Relaxed structures: NbMoAl6

In NbMoAl6, every Mo atom was replaced by Ta or W. Each began in the structure of NbMoAl6, and the atoms and the lattice relaxed within its symmetry.

NbMoAl6 (Cmmm), relaxed in r2SCAN (VASP):
{"group": "Cmmm", "cell": {"a": 5.378, "b": 8.444, "c": 5.381}, "sites": [["Al", "2b", 0, 0.5, 0], ["Al", "2d", 0, 0, 0.5], ["Al", "8m", 0.25, 0.25, 0.2492], ["Mo", "2a", 0, 0, 0], ["Nb", "2c", 0, 0.5, 0.5]]}

NbMoAl6 (Cmmm), relaxed in PBEsol (VASP):
{"group": "Cmmm", "cell": {"a": 5.371, "b": 8.445, "c": 5.375}, "sites": [["Al", "2b", 0, 0.5, 0], ["Al", "2d", 0, 0, 0.5], ["Al", "8m", 0.25, 0.25, 0.2493], ["Mo", "2a", 0, 0, 0], ["Nb", "2c", 0, 0.5, 0.5]]}

NbTaAl6 (Cmmm), relaxed in r2SCAN (VASP):
{"group": "Cmmm", "cell": {"a": 5.419, "b": 8.534, "c": 5.419}, "sites": [["Al", "2b", 0, 0.5, 0], ["Al", "2d", 0, 0, 0.5], ["Al", "8m", 0.25, 0.25, 0.2497], ["Nb", "2c", 0, 0.5, 0.5], ["Ta", "2a", 0, 0, 0]]}
